Crystal record: HgPtF6 (R-3m)

This crystal was modelled from PbPtF6 (R-3m) by replacing Pb by Hg.

How was it computed?
PBEsol: plane-wave DFT (VASP), gave the structure
G0W0@PBE: many-body GW (VASP), at the PBEsol geometry
SevenNet-0: machine-learned potential, relaxed for itself

Computing times, on virtual CPUs of a shared server
Method | k-points | One run
PBEsol (VASP) | 5×5×5 | not given
GLLB-SC (GPAW) | 5×5×5 | 62 s on 2 CPUs
PBE0@PBE (GPAW) | 3×3×3 | 93 s on 2 CPUs
G0W0@PBE (VASP) | 2×2×2 | not given
SevenNet-0 | n/a | under 1 s on 1 CPU
One run is the wall time to compute the 8-atom cell from scratch, at fixed geometry with those k-points, plus any analysis of its bands, orbitals and charges, which differs between methods.

The cell's proportions changed by 23% as it relaxed. A machine-learned potential finds that this structure, once disturbed, distorts and gains at least 35 meV per atom. Relaxed with PBEsol (Quantum ESPRESSO) in place of PBEsol (VASP), this cell has proportions that differ by 3%, so its geometry is uncertain. The G0W0@PBE gap is rough, as its k-mesh is coarse. Spin-orbit coupling is left out of the properties listed below, though the crystal holds Hg and Pt.

Where are the atoms?
Trigonal, R-3m (No. 166, hexagonal axes), with a = 8.122 Å, c = 6.410 Å
F 18h (0.1032, 0.2065, 0.201)
Pt 3a (0, 0, 0)
Hg 3b (0, 0, 1/2)

What does the calculation predict?
Band gap (eV): PBEsol gives 1.58, G0W0@PBE gives 3.75
Formation energy (eV/atom): PBEsol gives −1.334, SevenNet-0 gives −1.300
Volume per atom (Å³): PBEsol gives 15.26, SevenNet-0 gives 17.80
Harmonic-mean electron mass (m_e): PBEsol gives 1.055
Highest TO phonon at Γ (cm⁻¹): PBEsol gives 592, SevenNet-0 gives 581

In PBEsol the gap is nearly direct; the valence edge is mainly Pt d and F p; the conduction edge is mainly Hg s and F p. In Quantum ESPRESSO, PBEsol gives a band gap of 1.71 eV and a volume per atom of 15.92 Å³.

What is known of its stability?
At 0 K, PBEsol finds it unstable, with imaginary vibration at the zone centre (down to 60i cm⁻¹).